Trigonal Ga3Al3P4N2 from first principles

Ga3Al3P4N2 was derived from Ga3Al3P4As2 (P3m1; itself made from GaP by substitution) by replacing As by N.

How was it computed?
HSE06: hybrid DFT (our DFT code), gave the structure
r2SCAN: meta-GGA DFT (our DFT code), relaxed for itself
PBEsol+SOC: plane-wave DFT (our DFT code), relaxed for itself

Computing times, on virtual CPUs of a shared AMD EPYC server
Method | k-points | One run
HSE06 (our DFT code) | 7×7×1 | 1.7 min on 1 CPU
r2SCAN (our DFT code) | 7×7×1 | 23 s on 1 CPU
PBEsol+SOC (our DFT code) | 7×7×1 | 37 s on 1 CPU
r2SCAN+rVV10 (VASP) | 7×7×1 | not given
HLE17 (VASP) | 7×7×1 | not given
Hartree-Fock (our DFT code) | 4×4×1 | 75 s on 1 CPU
One run is the wall time to compute the 12-atom cell from scratch, at fixed geometry with those k-points, plus any analysis of its bands, orbitals and charges, which differs between methods. Semilocal runs correct the energies, forces and stresses of Hartree-Fock (our DFT code) for a coarse k-mesh, and a single run's time leaves them out.

The formation energy's elemental references include orthorhombic P.

Where are the atoms?
data_Ga3Al3P4N2
_symmetry_space_group_name_H-M 'P3m1'
_symmetry_Int_Tables_number 156
_cell_length_a 3.609
_cell_length_b 3.609
_cell_length_c 17.997
_cell_angle_alpha 90
_cell_angle_beta 90
_cell_angle_gamma 120
loop_
_atom_site_label
_atom_site_fract_x
_atom_site_fract_y
_atom_site_fract_z
Al1 0.6667 0.3333 0.3184
Al2 0 0 0.5004
Al3 0.6667 0.3333 0.8193
P1 0 0 0.1307
P2 0.6667 0.3333 0.4491
P3 0 0 0.6314
P4 0.6667 0.3333 0.95
Ga1 0 0 0.0006
Ga2 0.3333 0.6667 0.1823
Ga3 0.3333 0.6667 0.6833
N1 0.3333 0.6667 0.2918
N2 0.3333 0.6667 0.7928

What does the calculation predict?
Property | HSE06 | r2SCAN | PBEsol+SOC
Band gap (eV) | 0.63 | 0.32 | 0.00
Formation energy (eV/atom) | −0.488 | −0.542 | −0.436
Volume per atom (Å³) | 16.92 | 16.90 | 16.82
Bulk modulus (GPa) | 108 | 108 | 103

Hartree-Fock typically makes a semiconductor's gap 5.9 eV too wide. Hartree-Fock in our DFT code disagrees on the band gap, giving 6.43 eV.

What is known of its stability?
At 0 K, PBEsol in the program VASP finds no imaginary vibration at the zone centre.